Relaxed structures: BaAgO2

Films of BaAgO2 with (001) faces were cut to different thicknesses. Each has the bulk's composition, and bare surfaces. Indices refer to the conventional cell of the ordered crystal (Cmcm). The in-plane lattice was held at the bulk's, and all atoms relaxed.

BaAgO2 (Cmcm), relaxed in PBE (VASP):
{"group": "Cmcm", "cell": {"a": 3.906, "b": 17.463, "c": 4.372}, "sites": [["Ag", "4c", 0, 0.064, 0.75], ["Ba", "4c", 0, 0.3318, 0.75], ["O", "4c", 0, 0.0576, 0.25], ["O", "4c", 0, 0.184, 0.75]]}

The (001) surface of BaAgO2 (Cmcm), 4.4 Å film, relaxed in PBE (VASP):
8
Lattice="8.9473 0 0 -0.8525 3.8115 0 0 0 15.1857" pbc="T T F"
O 0.945 0.211 6.276
Ba 2.443 2.547 6.582
Ag 7.083 3.585 6.659
O 5.06 3.133 6.921
O 3.035 0.679 8.265
Ag 1.012 0.226 8.527
Ba 5.652 1.264 8.604
O 7.149 3.6 8.91

The (001) surface of BaAgO2 (Cmcm), 6.6 Å film, relaxed in PBE (VASP):
12
Lattice="8.9473 0 0 -0.8525 3.8115 0 0 0 17.3715" pbc="T T F"
Ag 6.953 3.556 6.399
O 1.031 0.231 6.637
Ba 2.49 2.558 6.643
O 4.907 3.099 6.741
Ag 1.028 0.23 8.686
O 3.022 0.676 8.686
Ba 5.763 1.289 8.686
O 7.19 3.609 8.686
O 4.907 3.099 10.631
O 1.031 0.231 10.734
Ba 2.49 2.558 10.728
Ag 6.953 3.556 10.972

The (001) surface of BaAgO2 (Cmcm), 8.7 Å film, relaxed in PBE (VASP):
16
Lattice="8.9473 0 0 -0.8525 3.8115 0 0 0 19.5572" pbc="T T F"
Ag 6.92 3.549 6.349
O 0.915 0.205 6.541
Ba 2.386 2.535 6.583
O 4.891 3.095 6.8
O 2.979 0.666 8.454
Ba 5.66 1.266 8.513
Ag 0.98 0.219 8.594
O 7.091 3.587 8.926
O 1.004 0.224 10.631
Ba 2.435 2.546 11.044
Ag 7.114 3.592 10.963
O 5.115 3.145 11.103
O 3.204 0.717 12.757
Ba 5.709 1.277 12.975
O 7.179 3.607 13.017
Ag 1.175 0.263 13.208
